Computed properties of CoCuBC (Amm2)

The starting structure is that of NiB (Cmcm), with Ni replaced by equal parts of Co and Cu and half of the B replaced by C in one ordered arrangement.

We optimised the atoms and lattice with plane-wave PBEsol in Quantum ESPRESSO, keeping the symmetry. For comparison we relaxed it with the machine-learned potential PET-OMat-S and LDA (VASP).

Computing times, on virtual CPUs of a shared Intel Xeon server
Method | k-points | One run
PBEsol (Quantum ESPRESSO) | 14×13×13 | 1.7 min on 4 CPUs
LDA (VASP) | 14×13×13 | not given
r2SCAN (VASP) | 14×13×13 | not given
PET-OMat-S | n/a | under 1 s on 1 CPU
One run is the wall time to compute the 4-atom cell from scratch, at fixed geometry with those k-points, plus any analysis of its bands, orbitals and charges, which differs between methods.

The properties listed below are for a state with no moment on Co. The formation energy's elemental references include diamond-cubic C. The Fermi velocity is from interpolated bands, which at times puts it 10 to 20% too low. The density of states is a broadened average over interpolated bands, and can be 20% or more from the value at the Fermi level itself.

Orthorhombic, Amm2 (No. 38), with a = 2.703 Å, b = 3.278 Å, c = 7.255 Å
B 2b (1/2, 0, 0.548)
C 2a (0, 0, 0.435)
Co 2b (1/2, 0, 0.854)
Cu 2a (0, 0, 0.163)

At 0 K, PET-OMat-S finds no imaginary vibration in a supercell of 64 atoms. In PBEsol it is unstable against its elements.

Property | Method and value
Formation energy (eV/atom) | PBEsol gives 0.341, PET-OMat-S gives 0.365, LDA gives 0.306
Volume per atom (Å³) | PBEsol gives 8.04, PET-OMat-S gives 8.32, LDA gives 7.87
Bulk modulus (GPa) | PET-OMat-S gives 205
Density of states at E_F (states/eV per atom) | PBEsol gives 0.53, LDA gives 0.52
Mean Fermi velocity (10⁵ m/s) | PBEsol gives 2.7, LDA gives 2.7

It has no band gap in PBEsol, and the states at the Fermi level are mainly Co d.